Relaxed structures: ZrO2

Biaxial strain was applied to ZrO2 in the (010) plane. Positive strain is tensile. The atoms and the rest of the lattice relaxed, so that the only stress is the imposed one.

ZrO2 (P21/c), -0.5% biaxial strain in the (010) plane, relaxed in PBE (VASP):
{"group": "P2_1/c", "cell": {"a": 5.166, "b": 5.267, "c": 5.353, "beta": 99.66}, "sites": [["O", "4e", 0.0679, 0.1676, 0.8447], ["O", "4e", 0.4496, 0.7424, 0.9773], ["Zr", "4e", 0.2764, 0.0436, 0.21]]}

ZrO2 (P21/c), -1% biaxial strain in the (010) plane, relaxed in PBE (VASP):
{"group": "P2_1/c", "cell": {"a": 5.14, "b": 5.288, "c": 5.326, "beta": 99.66}, "sites": [["O", "4e", 0.0707, 0.1618, 0.8395], ["O", "4e", 0.4483, 0.7416, 0.9788], ["Zr", "4e", 0.2769, 0.0436, 0.21]]}

ZrO2 (P21/c), -1.5% biaxial strain in the (010) plane, relaxed in PBE (VASP):
{"group": "P2_1/c", "cell": {"a": 5.114, "b": 5.308, "c": 5.299, "beta": 99.66}, "sites": [["O", "4e", 0.0733, 0.1563, 0.8346], ["O", "4e", 0.4471, 0.7409, 0.98], ["Zr", "4e", 0.2774, 0.0435, 0.2101]]}

ZrO2 (P21/c), -1.5% biaxial strain in the (010) plane, other dimensions held, relaxed in PBE (VASP):
{"group": "P2_1/c", "cell": {"a": 5.114, "b": 5.245, "c": 5.299, "beta": 99.66}, "sites": [["O", "4e", 0.0738, 0.1563, 0.8345], ["O", "4e", 0.4463, 0.7414, 0.9808], ["Zr", "4e", 0.2775, 0.0427, 0.2096]]}
